Computed properties of AlTaSeS3 (C2/m)

This crystal was built from AlTaS4 (P2/m) by replacing 25% of the S by Se in an ordered pattern.

r2SCAN+D3(BJ): meta-GGA DFT (VASP), gave the structure
rev-vdW-DF2: plane-wave DFT (VASP), relaxed for itself

Computing times, on virtual CPUs of a shared Intel Xeon server
Method | k-points | One run
r2SCAN+D3(BJ) (VASP) | 7×7×6 | not given
r2SCAN+D3(BJ) (GPAW) | 7×7×6 | 7.6 min on 8 CPUs
rev-vdW-DF2 (VASP) | 7×7×6 | not given
HSE06+D3(BJ) (VASP) | 6×6×6 | not given
One run is the wall time to compute the 12-atom cell from scratch, at fixed geometry with those k-points, plus any analysis of its bands, orbitals and charges, which differs between methods. HSE06+D3(BJ) (VASP) takes its exact exchange from every second k-point along each axis.

A machine-learned potential finds that this structure, once disturbed, distorts and gains at least 9 meV per atom. The formation energy's elemental references include the S8 molecule. The density of states is a broadened average over interpolated bands, and can be 20% or more from the value at the Fermi level itself.

The crystal is monoclinic (C2/m). Its primitive cell in extended XYZ format, in Å:
12
Lattice="0 6.8969 0 6.0878 -3.4485 0.027 -4.0494 0 -6.0003" pbc="T T T"
Al 0 0 0
Al 0 3.448 0
Se 2.072 3.448 -1.617
Se -0.033 0 -4.357
S 2.083 0 -1.422
S -0.045 3.448 -4.551
S -3.079 1.731 -4.682
S -3.079 5.166 -4.682
S 5.117 -1.717 -1.292
S 5.117 1.717 -1.292
Ta 3.044 1.724 0.014
Ta 3.044 -1.724 0.014

Method | Formation energy (eV/atom) | Volume per atom (Å³) | Density of states within 0.4 eV of E_F (states/eV per atom)
r2SCAN+D3(BJ) | −1.082 | 20.93 | 0.13
rev-vdW-DF2 | −0.991 | 20.87 | 0.18

It has no band gap in r2SCAN+D3(BJ), and the states at the Fermi level are mainly S p, Se p and Ta d.